Computed properties of Cu3Te2Se (P-6m2)

Cu3Te2Se was built from Cu3S2Se (P-6m2; itself made from CuS by substitution) by replacing S by Te.

How was it computed?
PBEsol: plane-wave DFT (GPAW), gave the structure
SevenNet-l3i5: machine-learned potential, relaxed for itself

Computing times, on virtual CPUs of a shared server
Method | k-points | One run
PBEsol (GPAW) | 8×8×2 | 2.4 min on 8 CPUs
SevenNet-l3i5 | n/a | under 1 s on 1 CPU
One run is the wall time to compute the 12-atom cell from scratch, at fixed geometry with those k-points, plus any analysis of its bands, orbitals and charges, which differs between methods.

A machine-learned potential finds that this structure, once disturbed, distorts and gains at least 41 meV per atom. The density of states is a broadened average over interpolated bands, and can be 20% or more from the value at the Fermi level itself.

Where are the atoms?
data_Cu3Te2Se
_symmetry_space_group_name_H-M 'P-6m2'
_symmetry_Int_Tables_number 187
_cell_length_a 4.178
_cell_length_b 4.178
_cell_length_c 18.03
_cell_angle_alpha 90
_cell_angle_beta 90
_cell_angle_gamma 120
loop_
_atom_site_label
_atom_site_fract_x
_atom_site_fract_y
_atom_site_fract_z
Te1 0 0 0.1825
Te2 0.6667 0.3333 0.5
Te3 0.3333 0.6667 0
Cu1 0.3333 0.6667 0.1441
Cu2 0.6667 0.3333 0.355
Cu3 0.6667 0.3333 0
Cu4 0.3333 0.6667 0.5
Se1 0 0 0.3257

What does the calculation predict?
Property | Method and value
Formation energy (eV/atom) | PBEsol gives 0.009, SevenNet-l3i5 gives −0.054
Volume per atom (Å³) | PBEsol gives 22.72, SevenNet-l3i5 gives 23.96
Density of states within 0.4 eV of E_F (states/eV per atom) | PBEsol gives 0.36

It has no band gap in PBEsol, and the states at the Fermi level are mainly Cu d and Te p.

What is known of its stability?
At 0 K, SevenNet-l3i5 finds it unstable, with imaginary vibration at the zone centre (down to 34i cm⁻¹).